Relaxed structures: Bi

In pure Bi, every Bi atom was replaced by Si, As or Sn. Each began in the structure of Bi, and the atoms and the lattice relaxed within its symmetry.

Si (Pm-3m), unstable to distortion according to a learned potential, relaxed in r2SCAN+D3(BJ) (GPAW):
{"group": "Pm-3m", "cell": {"a": 2.515}, "sites": [["Si", "1a", 0, 0, 0]]}

Sn (Pm-3m), unstable to distortion according to a learned potential, relaxed in LDA (SIESTA):
{"group": "Pm-3m", "cell": {"a": 3.019}, "sites": [["Sn", "1a", 0, 0, 0]]}
